Relaxed structures: NaAlSi2O6

One point defect at a time was put into NaAlSi2O6: O vacancy (site 2 of 3); Na vacancy; Al vacancy. The perfect cell has 40 atoms. Its lattice was held, and the atoms relaxed.

NaAlSi2O6 (C2/c), relaxed in PBE (VASP):
{"group": "C2/c", "cell": {"a": 9.563, "b": 8.665, "c": 5.292, "beta": 107.82}, "sites": [["Al", "4e", 0, 0.095, 0.25], ["Na", "4e", 0, 0.2996, 0.75], ["O", "8f", 0.1087, 0.0758, 0.627], ["O", "8f", 0.1385, 0.2375, 0.209], ["O", "8f", 0.1475, 0.4946, 0.4935], ["Si", "8f", 0.2101, 0.4067, 0.274]]}

A neutral O vacancy (site 2 of 3) in NaAlSi2O6 (C2/c), 40-atom cell, relaxed in PBE (VASP):
39
Lattice="3.1636 -4.3324 5.0368 3.1636 4.3324 5.0368 -6.3991 -4.3324 5.0404" pbc="T T T"
Al -0.361 -0.819 1.25
O 0.028 -0.651 3.149
Si 1.619 -0.779 3.618
Na -1.205 -2.605 3.78
O 2.19 -2.261 3.926
O -3.052 -4.249 5.073
O 1.741 0.034 5.066
O -5.582 -3.704 5.659
O -0.771 0.673 5.676
O -0.692 -2.089 6.098
Si -3.976 -3.314 6.166
Si 0.812 0.813 6.176
Na 2.755 -1.75 6.273
Al -1.929 -0.738 6.288
Si -0.069 -3.541 6.435
O 1.399 2.274 6.503
O 1.505 -3.662 6.924
O 3.758 0.043 7.536
O -3.848 -4.306 7.574
O -0.997 -4.301 7.56
O 0.926 -0.059 7.58
O -1.59 -0.681 8.184
O -1.446 -6.636 8.575
O 3.338 -2.278 8.607
Si -0.016 -0.792 8.725
Al 1.954 -3.49 8.799
Na -2.793 -2.622 8.834
Si 3.913 -0.816 8.945
Si -0.866 -5.183 8.956
O 0.559 -2.269 9.044
O 5.491 -0.678 9.418
O 0.701 -5.019 9.479
O -1.833 -4.444 10.067
O 2.966 -0.058 10.057
O -2.225 -2.088 11.118
Na 1.026 -1.693 11.369
Si -1.679 -3.56 11.462
O -0.104 -3.766 11.95
Al 0.327 -3.532 13.875

A neutral Na vacancy in NaAlSi2O6 (C2/c), 40-atom cell, spin-polarized, relaxed in PBE (VASP):
{"group": "C2", "cell": {"a": 11.896, "b": 8.665, "c": 9.563, "beta": 122.11}, "sites": [["Al", "2a", 0, 0.4685, 0], ["Al", "2b", 0, 0.9644, 0.5], ["Al", "4c", 0.247, 0.7793, 0.7472], ["Na", "2a", 0, 0.0769, 0], ["Na", "4c", 0.2495, 0.1731, 0.7475], ["O", "4c", 0.0177, 0.1146, 0.6537], ["O", "4c", 0.0196, 0.6123, 0.1575], ["O", "4c", 0.0615, 0.3001, 0.1715], ["O", "4c", 0.0623, 0.8031, 0.6708], ["O", "4c", 0.1193, 0.8715, 0.9715], ["O", "4c", 0.1206, 0.3716, 0.476], ["O", "4c", 0.1297, 0.8781, 0.2773], ["O", "4c", 0.1324, 0.3741, 0.7806], ["O", "4c", 0.189, 0.4512, 0.0804], ["O", "4c", 0.1892, 0.9499, 0.5797], ["O", "4c", 0.2305, 0.1366, 0.0932], ["O", "4c", 0.2369, 0.6406, 0.5918], ["Si", "4c", 0.0114, 0.7809, 0.7995], ["Si", "4c", 0.0116, 0.2855, 0.3035], ["Si", "4c", 0.2389, 0.4674, 0.949], ["Si", "4c", 0.2396, 0.9673, 0.4489]]}

A neutral Al vacancy in NaAlSi2O6 (C2/c), 40-atom cell, spin-polarized, relaxed in PBE (VASP):
{"group": "C2", "cell": {"a": 11.896, "b": 8.665, "c": 9.563, "beta": 122.11}, "sites": [["Al", "2a", 0, 0.4708, 0], ["Al", "4c", 0.2487, 0.7873, 0.7463], ["Na", "2a", 0, 0.0798, 0], ["Na", "2b", 0, 0.5795, 0.5], ["Na", "4c", 0.2352, 0.1698, 0.7316], ["O", "4c", 0.017, 0.1151, 0.6787], ["O", "4c", 0.0232, 0.612, 0.1557], ["O", "4c", 0.0611, 0.308, 0.1654], ["O", "4c", 0.0748, 0.7701, 0.6897], ["O", "4c", 0.1186, 0.8703, 0.9773], ["O", "4c", 0.1187, 0.3712, 0.477], ["O", "4c", 0.1289, 0.8736, 0.2821], ["O", "4c", 0.1291, 0.3858, 0.7763], ["O", "4c", 0.1913, 0.4536, 0.0793], ["O", "4c", 0.2074, 0.95, 0.5955], ["O", "4c", 0.2217, 0.139, 0.0843], ["O", "4c", 0.2351, 0.636, 0.5965], ["Si", "4c", 0.0121, 0.779, 0.8049], ["Si", "4c", 0.0136, 0.293, 0.2975], ["Si", "4c", 0.2369, 0.9675, 0.4496], ["Si", "4c", 0.2422, 0.4686, 0.9509]]}
